Relaxed structures: LaVO4

The crystal structure of LaVO4 was changed from I41/amd to C2/c or I41/a. The composition was held, and the atoms and the lattice relaxed within each structure's symmetry.

LaVO4 (I41/amd), relaxed in BEEF-vdW (VASP):
{"group": "I4_1/amd", "origin": 2, "cell": {"a": 7.55, "c": 6.61}, "sites": [["La", "4b", 0, 0.25, 0.375], ["O", "16h", 0, 0.0729, 0.7084], ["V", "4a", 0, 0.25, 0.875]]}

LaVO4 (I41/amd), relaxed in vdW-DF2 (SIESTA):
{"group": "I4_1/amd", "origin": 2, "cell": {"a": 7.621, "c": 6.728}, "sites": [["La", "4b", 0, 0.25, 0.375], ["O", "16h", 0, 0.0725, 0.7092], ["V", "4a", 0, 0.25, 0.875]]}

LaVO4 (I41/a), started as C2/c, relaxed in LDA (GPAW):
{"group": "I4_1/a", "origin": 2, "cell": {"a": 5.113, "c": 11.741}, "sites": [["La", "4a", 0, 0.25, 0.125], ["O", "16f", 0.128, 0.4982, 0.7033], ["V", "4b", 0, 0.25, 0.625]]}

LaVO4 (I41/a), started as C2/c, relaxed in vdW-DF2 (SIESTA):
{"group": "I4_1/a", "origin": 2, "cell": {"a": 5.321, "c": 12.274}, "sites": [["La", "4a", 0, 0.25, 0.125], ["O", "16f", 0.1261, 0.4991, 0.7019], ["V", "4b", 0, 0.25, 0.625]]}

LaVO4 (I41/a), started as I41/a, relaxed in BEEF-vdW (VASP):
{"group": "I4_1/a", "origin": 2, "cell": {"a": 5.255, "c": 12.071}, "sites": [["La", "4b", 0, 0.25, 0.625], ["O", "16f", 0.1277, 0.4985, 0.2022], ["V", "4a", 0, 0.25, 0.125]]}
